Relaxed structures: Ir2InO6

Films of Ir2InO6 with (11-20) faces were cut to different thicknesses. Each has the bulk's composition, and bare surfaces. Indices refer to the conventional cell of the ordered crystal (P-31m). The in-plane lattice was held at the bulk's, and all atoms relaxed.

Ir2InO6 (P-31m), spin-polarized, relaxed in PBEsol (doubtful):
{"group": "P-31m", "cell": {"a": 5.103, "c": 4.619}, "sites": [["In", "1a", 0, 0, 0], ["Ir", "2d", "1/3", "2/3", 0.5], ["O", "6k", 0, 0.3541, 0.2659]]}

The (11-20) surface of Ir2InO6 (P-31m), 5.1 Å film, spin-polarized, relaxed in r2SCAN:
18
Lattice="4.5581 0 0 0 8.9266 0 0 0 17.3583" pbc="T T F"
O 1.337 0 6.403
O 0.982 2.85 6.575
O 0.982 6.077 6.575
Ir 2.054 1.527 7.298
Ir 2.054 7.399 7.298
In 0.181 4.463 7.709
O 3.278 0 7.856
O 3.194 2.938 8.231
O 3.194 5.988 8.231
O 1.364 1.525 9.127
O 1.364 7.402 9.127
O 1.28 4.463 9.502
In 4.377 0 9.649
Ir 2.504 2.936 10.061
Ir 2.504 5.991 10.061
O 3.577 1.613 10.783
O 3.577 7.313 10.783
O 3.221 4.463 10.955

The (11-20) surface of Ir2InO6 (P-31m), 5.1 Å film, spin-polarized, relaxed in PBEsol (doubtful):
18
Lattice="4.6185 0 0 0 8.8385 0 0 0 17.3583" pbc="T T F"
O 1.464 0 6.459
O 0.98 2.821 6.539
O 0.98 6.018 6.539
Ir 2.096 1.55 7.309
Ir 2.096 7.288 7.309
In 0.207 4.419 7.68
O 3.293 0 7.882
O 3.242 2.881 8.221
O 3.242 5.958 8.221
O 1.377 1.539 9.137
O 1.377 7.3 9.137
O 1.325 4.419 9.476
In 4.411 0 9.679
Ir 2.523 2.869 10.049
Ir 2.523 5.97 10.049
O 3.639 1.599 10.819
O 3.639 7.24 10.819
O 3.154 4.419 10.899

The (11-20) surface of Ir2InO6 (P-31m), 7.7 Å film, spin-polarized, relaxed in r2SCAN:
27
Lattice="4.5581 0 0 0 8.9266 0 0 0 19.9098" pbc="T T F"
O 1.043 2.797 6.433
O 1.043 6.129 6.433
O 1.397 0 6.49
Ir 2.058 1.552 7.348
Ir 2.058 7.375 7.348
In 0.016 4.463 7.368
O 3.207 0 8.137
O 3.196 2.985 8.154
O 3.196 5.942 8.154
O 1.246 1.692 9.122
O 1.246 7.235 9.122
O 1.041 4.463 9.175
In 0 0 9.955
Ir 2.279 3.144 9.955
Ir 2.279 5.783 9.955
O 3.517 4.463 10.735
O 3.312 1.692 10.787
O 3.312 7.235 10.787
O 1.351 0 11.773
O 1.362 2.985 11.755
O 1.362 5.942 11.755
In 4.542 4.463 12.542
Ir 2.5 1.552 12.561
Ir 2.5 7.375 12.561
O 3.161 0 13.42
O 3.515 2.797 13.476
O 3.515 6.129 13.476

The (11-20) surface of Ir2InO6 (P-31m), 7.7 Å film, spin-polarized, relaxed in PBEsol (doubtful):
27
Lattice="4.6185 0 0 0 8.8385 0 0 0 19.9098" pbc="T T F"
O 1.049 2.772 6.413
O 1.049 6.066 6.413
O 1.471 0 6.538
Ir 2.09 1.564 7.351
In 0.04 4.419 7.364
Ir 2.09 7.274 7.351
O 3.199 0 8.135
O 3.235 2.951 8.168
O 3.235 5.888 8.168
O 1.259 1.686 9.121
O 1.259 7.153 9.121
O 1.053 4.419 9.206
In 0 0 9.955
Ir 2.309 3.103 9.955
Ir 2.309 5.736 9.955
O 3.565 4.419 10.704
O 3.359 1.686 10.789
O 3.359 7.153 10.789
O 1.384 2.951 11.742
O 1.384 5.888 11.742
O 1.419 0 11.775
In 4.578 4.419 12.546
Ir 2.529 1.564 12.559
Ir 2.529 7.274 12.559
O 3.147 0 13.372
O 3.569 2.772 13.497
O 3.569 6.066 13.497

The (11-20) surface of Ir2InO6 (P-31m), 10.2 Å film, spin-polarized, relaxed in r2SCAN:
36
Lattice="4.5581 0 0 0 8.9266 0 0 0 22.4612" pbc="T T F"
O 1.431 0 6.431
O 1.023 2.814 6.437
O 1.023 6.113 6.437
Ir 2.054 1.561 7.311
Ir 2.054 7.365 7.311
In 0.029 4.463 7.437
O 3.214 0 8.009
O 3.183 2.985 8.168
O 3.183 5.942 8.168
O 1.23 1.709 9.058
O 1.23 7.218 9.058
O 1.026 4.463 9.265
In 4.417 0 9.804
Ir 2.285 3.114 9.987
Ir 2.285 5.812 9.987
O 3.269 1.597 10.74
O 3.269 7.329 10.74
O 3.46 4.463 10.887
O 1.098 0 11.574
O 1.289 2.866 11.721
O 1.289 6.06 11.721
Ir 2.273 1.349 12.474
Ir 2.273 7.578 12.474
In 0.141 4.463 12.657
O 3.532 0 13.196
O 3.328 2.754 13.403
O 3.328 6.172 13.403
O 1.375 1.479 14.294
O 1.375 7.448 14.294
O 1.344 4.463 14.452
In 4.529 0 15.024
Ir 2.504 2.902 15.15
Ir 2.504 6.025 15.15
O 3.535 1.649 16.024
O 3.127 4.463 16.031
O 3.535 7.277 16.024

The (11-20) surface of Ir2InO6 (P-31m), 10.2 Å film, spin-polarized, relaxed in PBEsol (doubtful):
36
Lattice="4.6185 0 0 0 8.8385 0 0 0 22.4612" pbc="T T F"
O 1.04 2.791 6.427
O 1.04 6.048 6.427
O 1.488 0 6.486
Ir 2.095 1.571 7.323
Ir 2.095 7.268 7.323
In 0.054 4.419 7.436
O 3.198 0 8.038
O 3.221 2.955 8.194
O 3.221 5.883 8.194
O 1.254 1.702 9.072
O 1.254 7.136 9.072
O 1.034 4.419 9.297
In 4.484 0 9.807
Ir 2.314 3.082 9.992
Ir 2.314 5.756 9.992
O 3.31 1.583 10.75
O 3.31 7.256 10.75
O 3.514 4.419 10.862
O 1.104 0 11.599
O 1.308 2.836 11.711
O 1.308 6.002 11.711
Ir 2.305 1.337 12.469
Ir 2.305 7.502 12.469
In 0.134 4.419 12.654
O 3.584 0 13.164
O 3.365 2.717 13.389
O 3.365 6.122 13.389
O 1.397 1.464 14.267
O 1.397 7.374 14.267
O 1.42 4.419 14.423
In 4.564 0 15.025
Ir 2.524 2.849 15.138
Ir 2.524 5.99 15.138
O 3.579 1.629 16.034
O 3.131 4.419 15.976
O 3.579 7.21 16.034
